Relaxed structures: Mn3CoSi4

In Mn3CoSi4, one Co atom in 4 was replaced by Ni or Ir. All runs used one cell of 32 atoms, in which the atoms and the lattice relaxed.

Mn3CoSi4 (R3), spin-polarized, relaxed in r2SCAN:
{"group": "R3", "cell": {"a": 6.397, "c": 7.787}, "sites": [["Co", "3a", 0, 0, 0.519], ["Mn", "9b", 0.0203, 0.7653, 0.9993], ["Si", "3a", 0, 0, 0.2297], ["Si", "9b", 0.1073, 0.3973, 0.4298]]}

Mn3CoSi4 (R3), spin-polarized, relaxed in PBEsol:
{"group": "R3", "cell": {"a": 6.294, "c": 7.673}, "sites": [["Co", "3a", 0, 0, 0.5184], ["Mn", "9b", 0.016, 0.7597, 0], ["Si", "3a", 0, 0, 0.226], ["Si", "9b", 0.1021, 0.3919, 0.4305]]}

Ni substituting for Co in Mn3CoSi4 (R3), 1 in 4, spin-polarized, relaxed in r2SCAN:
{"group": "R3", "cell": {"a": 12.794, "c": 7.792}, "sites": [["Co", "9b", 0.1664, 0.8326, 0.8518], ["Mn", "9b", 0.0483, 0.2047, 0.3326], ["Mn", "9b", 0.0498, 0.7059, 0.3316], ["Mn", "9b", 0.1281, 0.0109, 0.9996], ["Mn", "9b", 0.1579, 0.4516, 0.3327], ["Ni", "3a", 0, 0, 0.5242], ["Si", "3a", 0, 0, 0.2306], ["Si", "9b", 0.0016, 0.5005, 0.2288], ["Si", "9b", 0.0212, 0.3857, 0.764], ["Si", "9b", 0.0224, 0.8856, 0.7658], ["Si", "9b", 0.033, 0.8122, 0.0965], ["Si", "9b", 0.1884, 0.7207, 0.0929]]}

Ni substituting for Co in Mn3CoSi4 (R3), 1 in 4, spin-polarized, relaxed in PBEsol:
{"group": "R3", "cell": {"a": 12.591, "c": 7.689}, "sites": [["Co", "9b", 0.0002, 0.5, 0.4821], ["Mn", "9b", 0.0079, 0.6281, 0.0003], ["Mn", "9b", 0.0079, 0.1282, 0.9999], ["Mn", "9b", 0.0383, 0.2125, 0.333], ["Mn", "9b", 0.1748, 0.4618, 0.3345], ["Ni", "3a", 0, 0, 0.4789], ["Si", "3a", 0, 0, 0.7751], ["Si", "9b", 0.0507, 0.355, 0.5696], ["Si", "9b", 0.0524, 0.8544, 0.5705], ["Si", "9b", 0.1387, 0.117, 0.2333], ["Si", "9b", 0.1448, 0.6958, 0.5695], ["Si", "9b", 0.1668, 0.334, 0.108]]}

Ir substituting for Co in Mn3CoSi4 (R3), 1 in 4, spin-polarized, relaxed in r2SCAN:
{"group": "R3", "cell": {"a": 12.86, "c": 7.839}, "sites": [["Co", "9b", 0.1667, 0.8332, 0.8136], ["Ir", "3a", 0, 0, 0.4856], ["Mn", "9b", 0.0092, 0.1287, 0.0021], ["Mn", "9b", 0.0098, 0.6273, 0.0006], ["Mn", "9b", 0.0386, 0.2172, 0.3323], ["Mn", "9b", 0.1762, 0.4588, 0.335], ["Si", "3a", 0, 0, 0.7855], ["Si", "9b", 0.0015, 0.5017, 0.7692], ["Si", "9b", 0.0538, 0.3559, 0.572], ["Si", "9b", 0.0591, 0.8516, 0.5693], ["Si", "9b", 0.1375, 0.1168, 0.2306], ["Si", "9b", 0.1447, 0.6959, 0.5702]]}

Ir substituting for Co in Mn3CoSi4 (R3), 1 in 4, spin-polarized, relaxed in PBEsol:
{"group": "R3", "cell": {"a": 12.654, "c": 7.728}, "sites": [["Co", "9b", 0.0004, 0.4997, 0.4823], ["Ir", "3a", 0, 0, 0.4848], ["Mn", "9b", 0.0076, 0.1295, 0.0011], ["Mn", "9b", 0.0084, 0.6291, 0], ["Mn", "9b", 0.0387, 0.2139, 0.3318], ["Mn", "9b", 0.1733, 0.4596, 0.3343], ["Si", "3a", 0, 0, 0.7869], ["Si", "9b", 0.0504, 0.3549, 0.5697], ["Si", "9b", 0.0559, 0.8517, 0.5702], ["Si", "9b", 0.1399, 0.1187, 0.2301], ["Si", "9b", 0.145, 0.695, 0.5673], ["Si", "9b", 0.1664, 0.8328, 0.1079]]}
